Triclinic Hf2V7C6 from first principles

Hf2V7C6 was built from Hf3C2 (R-3m) by replacing 77.8% of the Hf by Nb in an ordered pattern, then replacing Nb by V.

r2SCAN: meta-GGA DFT (our DFT code), gave the structure
HSE06: hybrid DFT (our DFT code), at the r2SCAN geometry
PBEsol: plane-wave DFT (our DFT code), relaxed for itself

Computing times, on virtual CPUs of a shared AMD EPYC server
Method | k-points | One run
r2SCAN (our DFT code) | 7×7×4 | 2.9 min on 2 CPUs
r2SCAN (VASP) | 7×7×4 | not given
PBEsol (our DFT code) | 7×7×4 | 2.2 min on 1 CPU
HSE06 (our DFT code) | 7×7×4 | 4.3 min on 8 CPUs
One run is the wall time to compute the 15-atom cell from scratch, at fixed geometry with those k-points, plus any analysis of its bands, orbitals and charges, which differs between methods.

The formation energy's elemental references include diamond-cubic C. HSE06 tends to make a metal's bands too wide and its moments too large, so a GGA is often nearer to measurement. The density of states is a broadened average over interpolated bands, and can be 20% or more from the value at the Fermi level itself.

The crystal is triclinic (P1). Its primitive cell in POSCAR format:
Hf2V7C6
1.0
0.0002 -5.2153 0.0002
-4.5165 2.6078 0.0007
1.5066 -0.869 -7.082
C V Hf
6 7 2
Direct
0.3255 0.2835 0.8191
0.6785 0.9326 0.8188
0.9999 0.6064 0.8189
0.0111 0.3988 0.1872
0.3239 0.0505 0.1884
0.6627 0.7364 0.1875
0.001 0.9992 0.0004
0.3312 0.6675 0.0032
0.9907 0.7772 0.3308
0.3308 0.4338 0.3306
0.675 0.1171 0.3287
0.6682 0.5582 0.6722
0.0017 0.2251 0.6698
0.664 0.3313 0.0021
0.3359 0.8824 0.6424

Formation energy (eV/atom): r2SCAN gives −0.638, PBEsol gives −0.568
Volume per atom (Å³): r2SCAN gives 11.12, PBEsol gives 10.90
Density of states within 0.4 eV of E_F (states/eV per atom): r2SCAN gives 0.41, HSE06 gives 0.27, PBEsol gives 0.46

It has no band gap in r2SCAN, and the states at the Fermi level are mainly V d. It has none in HSE06 either.

At 0 K, the machine-learned potential PET-OMAD-S finds no imaginary vibration in a supercell of 60 atoms.